Relaxed structures: SnCu

In SnCu, one Sn atom in 16 was replaced by Al, Ga or Sb. All runs used one cell of 32 atoms, in which the atoms and the lattice relaxed.

SnCu (P63/mmc), relaxed in SG4 (VASP):
{"group": "P6_3/mmc", "cell": {"a": 4.11, "c": 4.996}, "sites": [["Cu", "2a", 0, 0, 0], ["Sn", "2d", "1/3", "2/3", 0.75]]}

Al substituting for Sn in SnCu (P63/mmc), 1 in 16, relaxed in r2SCAN (our DFT code):
{"group": "P-6m2", "cell": {"a": 8.225, "c": 10.041}, "sites": [["Al", "1a", 0, 0, 0], ["Cu", "2h", "1/3", "2/3", 0.1251], ["Cu", "2h", "1/3", "2/3", 0.3741], ["Cu", "6n", 0.3248, 0.1624, 0.1223], ["Cu", "6n", 0.3346, 0.1673, 0.3743], ["Sn", "1b", 0, 0, 0.5], ["Sn", "2i", "2/3", "1/3", 0.2461], ["Sn", "3j", 0.5001, 0.0002, 0], ["Sn", "3k", 0.5, 0.0001, 0.5], ["Sn", "6n", 0.1652, 0.3305, 0.2475]]}

Al substituting for Sn in SnCu (P63/mmc), 1 in 16, relaxed in PBEsol (our DFT code):
{"group": "P-6m2", "cell": {"a": 8.182, "c": 9.981}, "sites": [["Al", "1a", 0, 0, 0], ["Cu", "2h", "1/3", "2/3", 0.1251], ["Cu", "2h", "1/3", "2/3", 0.3742], ["Cu", "6n", 0.3247, 0.1624, 0.1224], ["Cu", "6n", 0.3347, 0.1674, 0.3743], ["Sn", "1b", 0, 0, 0.5], ["Sn", "2i", "2/3", "1/3", 0.2459], ["Sn", "3j", 0.5002, 0.0004, 0], ["Sn", "3k", 0.5, 0.0001, 0.5], ["Sn", "6n", 0.1654, 0.3308, 0.248]]}

Al substituting for Sn in SnCu (P63/mmc), 1 in 16, relaxed in SG4 (VASP):
{"group": "P-6m2", "cell": {"a": 8.172, "c": 9.971}, "sites": [["Al", "1a", 0, 0, 0], ["Cu", "2h", "1/3", "2/3", 0.125], ["Cu", "2h", "1/3", "2/3", 0.3742], ["Cu", "6n", 0.3247, 0.1624, 0.1225], ["Cu", "6n", 0.3348, 0.1674, 0.3743], ["Sn", "1b", 0, 0, 0.5], ["Sn", "2i", "2/3", "1/3", 0.2457], ["Sn", "3j", 0.5003, 0.0005, 0], ["Sn", "3k", 0.5, 0.0001, 0.5], ["Sn", "6n", 0.1654, 0.3309, 0.2481]]}

Al substituting for Sn in SnCu (P63/mmc), 1 in 16, relaxed in r2SCAN+SOC (our DFT code):
{"group": "P-6m2", "cell": {"a": 8.222, "c": 10.039}, "sites": [["Al", "1a", 0, 0, 0], ["Cu", "2h", "1/3", "2/3", 0.1251], ["Cu", "2h", "1/3", "2/3", 0.3741], ["Cu", "6n", 0.325, 0.1625, 0.1223], ["Cu", "6n", 0.3346, 0.1673, 0.3743], ["Sn", "1b", 0, 0, 0.5], ["Sn", "2i", "2/3", "1/3", 0.2463], ["Sn", "3j", 0.5001, 0.0003, 0], ["Sn", "3k", 0.5, 0.0001, 0.5], ["Sn", "6n", 0.1652, 0.3305, 0.2476]]}

Al substituting for Sn in SnCu (P63/mmc), 1 in 16, relaxed in HSE06 (our DFT code):
{"group": "P-6m2", "cell": {"a": 8.263, "c": 10.125}, "sites": [["Al", "1a", 0, 0, 0], ["Cu", "2h", "1/3", "2/3", 0.125], ["Cu", "2h", "1/3", "2/3", 0.3741], ["Cu", "6n", 0.3249, 0.1624, 0.1225], ["Cu", "6n", 0.3347, 0.1673, 0.3744], ["Sn", "1b", 0, 0, 0.5], ["Sn", "2i", "2/3", "1/3", 0.246], ["Sn", "3j", 0.5003, 0.0005, 0], ["Sn", "3k", 0, 0.5, 0.5], ["Sn", "6n", 0.1654, 0.3308, 0.2481]]}

Ga substituting for Sn in SnCu (P63/mmc), 1 in 16, relaxed in r2SCAN (our DFT code):
{"group": "P-6m2", "cell": {"a": 8.225, "c": 10.051}, "sites": [["Cu", "2h", "1/3", "2/3", 0.125], ["Cu", "2h", "1/3", "2/3", 0.3743], ["Cu", "6n", 0.3248, 0.1624, 0.1227], ["Cu", "6n", 0.3341, 0.167, 0.3744], ["Ga", "1a", 0, 0, 0], ["Sn", "1b", 0, 0, 0.5], ["Sn", "2i", "2/3", "1/3", 0.2466], ["Sn", "3j", 0.5003, 0.0006, 0], ["Sn", "3k", 0.0001, 0.5, 0.5], ["Sn", "6n", 0.1659, 0.3317, 0.2486]]}

Ga substituting for Sn in SnCu (P63/mmc), 1 in 16, relaxed in PBEsol (our DFT code):
{"group": "P-6m2", "cell": {"a": 8.18, "c": 9.984}, "sites": [["Cu", "2h", "1/3", "2/3", 0.125], ["Cu", "2h", "1/3", "2/3", 0.3745], ["Cu", "6n", 0.3244, 0.1622, 0.1228], ["Cu", "6n", 0.3342, 0.1671, 0.3744], ["Ga", "1a", 0, 0, 0], ["Sn", "1b", 0, 0, 0.5], ["Sn", "2i", "2/3", "1/3", 0.2465], ["Sn", "3j", 0.5004, 0.0008, 0], ["Sn", "3k", 0, 0.5, 0.5], ["Sn", "6n", 0.1659, 0.3319, 0.249]]}

Ga substituting for Sn in SnCu (P63/mmc), 1 in 16, relaxed in SG4 (VASP):
{"group": "P-6m2", "cell": {"a": 8.171, "c": 9.98}, "sites": [["Cu", "2h", "1/3", "2/3", 0.1249], ["Cu", "2h", "1/3", "2/3", 0.3744], ["Cu", "6n", 0.3244, 0.1622, 0.1228], ["Cu", "6n", 0.3344, 0.1672, 0.3744], ["Ga", "1a", 0, 0, 0], ["Sn", "1b", 0, 0, 0.5], ["Sn", "2i", "2/3", "1/3", 0.246], ["Sn", "3j", 0.5004, 0.0009, 0], ["Sn", "3k", 0.5, 0, 0.5], ["Sn", "6n", 0.166, 0.3319, 0.249]]}

Ga substituting for Sn in SnCu (P63/mmc), 1 in 16, relaxed in r2SCAN+SOC (our DFT code):
{"group": "P-6m2", "cell": {"a": 8.221, "c": 10.049}, "sites": [["Cu", "2h", "1/3", "2/3", 0.1249], ["Cu", "2h", "1/3", "2/3", 0.3743], ["Cu", "6n", 0.325, 0.1625, 0.1226], ["Cu", "6n", 0.3341, 0.167, 0.3743], ["Ga", "1a", 0, 0, 0], ["Sn", "1b", 0, 0, 0.5], ["Sn", "2i", "2/3", "1/3", 0.2465], ["Sn", "3j", 0.5003, 0.0005, 0], ["Sn", "3k", 0.0001, 0.5, 0.5], ["Sn", "6n", 0.1659, 0.3317, 0.2485]]}

Ga substituting for Sn in SnCu (P63/mmc), 1 in 16, relaxed in HSE06 (our DFT code):
{"group": "P-6m2", "cell": {"a": 8.265, "c": 10.134}, "sites": [["Cu", "2h", "1/3", "2/3", 0.1248], ["Cu", "2h", "1/3", "2/3", 0.3742], ["Cu", "6n", 0.3257, 0.1628, 0.123], ["Cu", "6n", 0.334, 0.167, 0.3745], ["Ga", "1a", 0, 0, 0], ["Sn", "1b", 0, 0, 0.5], ["Sn", "2i", "2/3", "1/3", 0.2469], ["Sn", "3j", 0.5004, 0.0008, 0], ["Sn", "3k", 0.0003, 0.5002, 0.5], ["Sn", "6n", 0.1659, 0.3319, 0.2488]]}

Sb substituting for Sn in SnCu (P63/mmc), 1 in 16, relaxed in r2SCAN (our DFT code):
{"group": "P-6m2", "cell": {"a": 8.282, "c": 10.055}, "sites": [["Cu", "2h", "1/3", "2/3", 0.1249], ["Cu", "2h", "1/3", "2/3", 0.3758], ["Cu", "6n", 0.3316, 0.1658, 0.1251], ["Cu", "6n", 0.3334, 0.1667, 0.375], ["Sb", "1a", 0, 0, 0], ["Sn", "1b", 0, 0, 0.5], ["Sn", "2i", "2/3", "1/3", 0.2491], ["Sn", "3j", 0.5003, 0.0006, 0], ["Sn", "3k", 0.5002, 0.0003, 0.5], ["Sn", "6n", 0.1675, 0.335, 0.252]]}

Sb substituting for Sn in SnCu (P63/mmc), 1 in 16, relaxed in PBEsol (our DFT code):
{"group": "P-6m2", "cell": {"a": 8.235, "c": 10.0}, "sites": [["Cu", "2h", "1/3", "2/3", 0.125], ["Cu", "2h", "1/3", "2/3", 0.3757], ["Cu", "6n", 0.3317, 0.1658, 0.1251], ["Cu", "6n", 0.3334, 0.1667, 0.375], ["Sb", "1a", 0, 0, 0], ["Sn", "1b", 0, 0, 0.5], ["Sn", "2i", "2/3", "1/3", 0.2493], ["Sn", "3j", 0.5003, 0.0006, 0], ["Sn", "3k", 0.5002, 0.0004, 0.5], ["Sn", "6n", 0.1673, 0.3346, 0.2517]]}

Sb substituting for Sn in SnCu (P63/mmc), 1 in 16, relaxed in SG4 (VASP):
{"group": "P-6m2", "cell": {"a": 8.23, "c": 9.99}, "sites": [["Cu", "2h", "1/3", "2/3", 0.125], ["Cu", "2h", "1/3", "2/3", 0.3756], ["Cu", "6n", 0.3315, 0.1657, 0.1251], ["Cu", "6n", 0.3334, 0.1667, 0.375], ["Sb", "1a", 0, 0, 0], ["Sn", "1b", 0, 0, 0.5], ["Sn", "2i", "2/3", "1/3", 0.2493], ["Sn", "3j", 0.5003, 0.0006, 0], ["Sn", "3k", 0.5002, 0.0004, 0.5], ["Sn", "6n", 0.1673, 0.3346, 0.2516]]}

Sb substituting for Sn in SnCu (P63/mmc), 1 in 16, relaxed in r2SCAN+SOC (our DFT code):
{"group": "P-6m2", "cell": {"a": 8.278, "c": 10.057}, "sites": [["Cu", "2h", "1/3", "2/3", 0.1249], ["Cu", "2h", "1/3", "2/3", 0.3757], ["Cu", "6n", 0.3317, 0.1658, 0.1251], ["Cu", "6n", 0.3334, 0.1667, 0.375], ["Sb", "1a", 0, 0, 0], ["Sn", "1b", 0, 0, 0.5], ["Sn", "2i", "2/3", "1/3", 0.2492], ["Sn", "3j", 0.5003, 0.0007, 0], ["Sn", "3k", 0.5002, 0.0003, 0.5], ["Sn", "6n", 0.1675, 0.335, 0.252]]}

Sb substituting for Sn in SnCu (P63/mmc), 1 in 16, relaxed in HSE06 (our DFT code):
{"group": "P-6m2", "cell": {"a": 8.314, "c": 10.162}, "sites": [["Cu", "2h", "1/3", "2/3", 0.125], ["Cu", "2h", "1/3", "2/3", 0.3759], ["Cu", "6n", 0.3307, 0.1653, 0.125], ["Cu", "6n", 0.3337, 0.1668, 0.375], ["Sb", "1a", 0, 0, 0], ["Sn", "1b", 0, 0, 0.5], ["Sn", "2i", "2/3", "1/3", 0.2486], ["Sn", "3j", 0.5004, 0.0008, 0], ["Sn", "3k", 0.5002, 0.0004, 0.5], ["Sn", "6n", 0.1673, 0.3347, 0.2522]]}
